Relaxed structures: BiFeO3

In BiFeO3, a fraction x of the Fe atoms was replaced by La. Every composition used one cell of 10 atoms with 2 of these sites, and the atoms and the lattice relaxed.

Bi2LaFeO6 (R3), spin-polarized, relaxed in PBE (VASP):
{"group": "R3", "cell": {"a": 5.974, "c": 15.026}, "sites": [["Bi", "3a", 0, 0, 0.4903], ["Bi", "3a", 0, 0, 0.9917], ["Fe", "3a", 0, 0, 0.2771], ["La", "3a", 0, 0, 0.77], ["O", "9b", 0.0022, 0.5951, 0.5558], ["O", "9b", 0.0121, 0.2703, 0.3832]]}
